Relaxed structures: Au6Ag5Sn

Films of Au6Ag5Sn with (010) faces were cut to different thicknesses. Each has the bulk's composition, and bare surfaces. Indices refer to the conventional cell of the ordered crystal (C2/m). On the hexagonal axes of the simpler crystal in which Ag and Sn aren't told apart, (010) is of the type {11-20}. The in-plane lattice was held at the bulk's, and all atoms relaxed.

Au6Ag5Sn (C2/m), relaxed in PBEsol:
{"group": "C2/m", "cell": {"a": 5.024, "b": 8.709, "c": 9.628, "beta": 100.09}, "sites": [["Ag", "2a", 0, 0, 0], ["Ag", "4g", 0, 0.3342, 0], ["Ag", "4h", 0, 0.167, 0.5], ["Au", "4i", 0.2481, 0, 0.754], ["Au", "8j", 0.2468, 0.1684, 0.2451], ["Sn", "2d", 0, 0.5, 0.5]]}

The (010) surface of Au6Ag5Sn (C2/m), 4.4 Å film, relaxed in r2SCAN:
12
Lattice="9.774 -0.0341 0 -0.91 4.9774 0 0 0 15.9319" pbc="T T F"
Ag 4.432 2.472 6.525
Ag 0 0 6.56
Au 7.11 1.247 6.561
Au 1.754 3.696 6.561
Sn 4.887 -0.017 7.966
Au 2.185 1.237 7.966
Ag -0.455 2.489 7.966
Au 6.679 3.706 7.966
Ag 0 0 9.372
Au 7.11 1.247 9.371
Ag 4.432 2.472 9.407
Au 1.754 3.696 9.371

The (010) surface of Au6Ag5Sn (C2/m), 4.4 Å film, relaxed in PBEsol:
12
Lattice="9.6276 -0.0008 0 -0.8796 4.9464 0 0 0 15.9319" pbc="T T F"
Ag 4.374 2.473 6.541
Ag 0 0 6.581
Au 7.017 1.259 6.579
Au 1.731 3.687 6.579
Sn 4.814 0 7.966
Au 2.162 1.245 7.966
Ag -0.44 2.473 7.966
Au 6.586 3.7 7.966
Ag 0 0 9.351
Au 7.017 1.259 9.353
Ag 4.374 2.473 9.391
Au 1.731 3.687 9.353

The (010) surface of Au6Ag5Sn (C2/m), 8.7 Å film, relaxed in r2SCAN:
24
Lattice="9.774 -0.0341 0 -0.91 4.9774 0 0 0 20.2845" pbc="T T F"
Ag 0 0 6.522
Ag 4.432 2.472 6.555
Au 7.152 1.189 6.675
Au 1.712 3.754 6.675
Sn 4.887 -0.017 7.763
Au 2.173 1.272 7.827
Au 6.691 3.671 7.827
Ag -0.455 2.489 7.895
Ag 0 0 9.371
Au 7.153 1.315 9.54
Ag 4.432 2.472 9.508
Au 1.711 3.629 9.54
Au 2.166 1.14 10.744
Au 6.698 3.803 10.744
Ag 4.887 -0.017 10.776
Ag -0.455 2.489 10.913
Ag 0 0 12.39
Au 7.146 1.183 12.457
Sn 4.432 2.472 12.521
Au 1.718 3.761 12.457
Au 2.167 1.265 13.609
Au 6.697 3.678 13.609
Ag 4.887 -0.017 13.729
Ag -0.455 2.489 13.762

The (010) surface of Au6Ag5Sn (C2/m), 8.7 Å film, relaxed in PBEsol:
24
Lattice="9.6276 -0.0008 0 -0.8796 4.9464 0 0 0 20.2845" pbc="T T F"
Ag 0 0 6.591
Ag 4.374 2.473 6.583
Au 7.049 1.234 6.704
Au 1.699 3.712 6.704
Sn 4.814 0 7.797
Au 2.162 1.257 7.873
Ag -0.44 2.473 7.944
Au 6.586 3.689 7.873
Ag 0 0 9.397
Au 7.041 1.299 9.531
Ag 4.374 2.473 9.502
Au 1.707 3.646 9.531
Ag 4.814 0 10.782
Au 2.147 1.173 10.753
Au 6.601 3.772 10.753
Ag -0.44 2.473 10.887
Ag 0 0 12.34
Au 7.025 1.216 12.412
Au 1.723 3.73 12.412
Sn 4.374 2.473 12.487
Au 2.138 1.238 13.58
Au 6.61 3.707 13.58
Ag 4.814 0 13.702
Ag -0.44 2.473 13.694

The (010) surface of Au6Ag5Sn (C2/m), 13.1 Å film, relaxed in r2SCAN:
36
Lattice="9.774 -0.0341 0 -0.91 4.9774 0 0 0 24.637" pbc="T T F"
Ag 0 0 6.51
Ag 4.432 2.472 6.453
Au 7.143 1.224 6.612
Au 1.721 3.719 6.612
Sn 4.887 -0.017 7.653
Au 2.171 1.25 7.849
Au 6.692 3.693 7.849
Ag -0.455 2.489 7.861
Ag 0 0 9.379
Ag 4.432 2.472 9.361
Au 7.163 1.248 9.475
Au 1.701 3.696 9.475
Ag 4.887 -0.017 10.739
Au 2.177 1.225 10.823
Au 6.687 3.718 10.823
Ag -0.455 2.489 10.865
Ag 0 0 12.318
Au 7.12 1.189 12.318
Sn 4.432 2.472 12.318
Au 1.744 3.755 12.318
Au 2.177 1.225 13.814
Ag -0.455 2.489 13.772
Au 6.687 3.718 13.814
Ag 4.887 -0.017 13.898
Au 7.163 1.248 15.162
Au 1.701 3.696 15.162
Ag 0 0 15.258
Ag 4.432 2.472 15.276
Au 2.171 1.25 16.788
Ag -0.455 2.489 16.776
Au 6.692 3.693 16.788
Sn 4.887 -0.017 16.984
Au 7.143 1.224 18.025
Au 1.721 3.719 18.025
Ag 0 0 18.127
Ag 4.432 2.472 18.184

The (010) surface of Au6Ag5Sn (C2/m), 13.1 Å film, relaxed in PBEsol:
36
Lattice="9.6276 -0.0008 0 -0.8796 4.9464 0 0 0 24.637" pbc="T T F"
Ag 4.374 2.473 6.522
Ag 0 0 6.602
Au 7.048 1.258 6.673
Au 1.7 3.688 6.673
Sn 4.814 0 7.721
Au 2.158 1.242 7.91
Ag -0.44 2.473 7.944
Au 6.59 3.703 7.91
Ag 0 0 9.424
Ag 4.374 2.473 9.398
Au 7.046 1.261 9.501
Au 1.702 3.684 9.501
Ag 4.814 0 10.772
Au 2.153 1.226 10.843
Au 6.595 3.719 10.843
Ag -0.44 2.473 10.885
Ag 0 0 12.318
Au 7.012 1.209 12.318
Sn 4.374 2.473 12.318
Au 1.736 3.737 12.318
Au 2.153 1.226 13.794
Ag -0.44 2.473 13.752
Au 6.595 3.719 13.794
Ag 4.814 0 13.865
Au 7.046 1.261 15.136
Au 1.702 3.684 15.136
Ag 0 0 15.213
Ag 4.374 2.473 15.239
Au 2.158 1.242 16.727
Ag -0.44 2.473 16.693
Au 6.59 3.703 16.727
Sn 4.814 0 16.916
Ag 0 0 18.035
Au 7.048 1.258 17.964
Au 1.7 3.688 17.964
Ag 4.374 2.473 18.115
